IrNi2Sb6 (P-31m)

The starting structure is a calculated one from the Alexandria database (agm005712406).

Method
Our DFT code relaxed the cell in r2SCAN, with our DFT code's soft PAW datasets, plane waves to 500 eV, Gaussian smearing of 0.1 eV. That geometry also served for the hybrid HISS (our DFT code). A copy was also relaxed with PBEsol (our DFT code) and the machine-learned potential MACE-MPA-0.

Computing times, on virtual CPUs of a shared AMD EPYC server
Method | k-points | One run
r2SCAN (our DFT code) | 6×6×6 | 53 s on 1 CPU
r2SCAN (VASP) | 6×6×6 | not given
PBEsol (our DFT code) | 6×6×6 | 42 s on 1 CPU
r2SCAN (our DFT code, second run) | 6×6×6 | 42 s on 1 CPU
HSE06 (our DFT code) | 6×6×6 | 46 s on 8 CPUs
HISS (our DFT code) | 6×6×6 | 47 s on 8 CPUs
MACE-MPA-0 | n/a | under 1 s on 1 CPU
PBEsol+DMFT (w2dynamics) | 6×6×6 | not given
One run is the wall time to compute the 9-atom cell from scratch, at fixed geometry with those k-points, plus any analysis of its bands, orbitals and charges, which differs between methods. DMFT's k-points and times are for primitive cells, which can have fewer atoms, and one run covers its bands and all the iterations of its loop.

The properties listed below are for a state with no moment on Ni. HISS tends to make a metal's bands too wide and its moments too large, so a GGA is often nearer to measurement. HISS is a doubly range-separated hybrid on PBE, with exact exchange only at middle range. The density of states is a broadened average over interpolated bands, and can be 20% or more from the value at the Fermi level itself.

Structure
Trigonal, P-31m (No. 162), with a = 6.672 Å, c = 5.040 Å
Ni 2c (1/3, 2/3, 0)
Sb 6k (0, 0.3535, 0.261)
Ir 1b (0, 0, 1/2)

Properties
Property | r2SCAN | PBEsol | MACE-MPA-0 | HISS
Formation energy (eV/atom) | −0.227 | −0.240 | −0.207 | n/a
Volume per atom (Å³) | 21.59 | 21.18 | 22.34 | n/a
Bulk modulus (GPa) | n/a | 110 | 99 | n/a
Density of states at E_F (states/eV per atom) | 0.28 | 0.31 | n/a | 0.22
Shear modulus (GPa) | n/a | 69 | 49 | n/a
Debye temperature from elasticity (K) | n/a | 328 | 281 | n/a
Highest phonon at Γ (cm⁻¹) | n/a | 254 | 227 | n/a

It has no band gap in r2SCAN. It has none in HSE06 or HISS either. Dynamical mean-field theory (PBEsol+DMFT in w2dynamics; U = 8.5 eV and J = 0.93 eV on Ni d; a static U of 2 eV on Sb p) describes the paramagnet at 600 K. Such results depend on U and J, and some true Mott insulators stay metals. The paramagnet is a Fermi liquid. It has a mass enhancement of 1.0 and no large unscreened d moment.

Stability
At 0 K, PBEsol finds no imaginary vibration at the zone centre.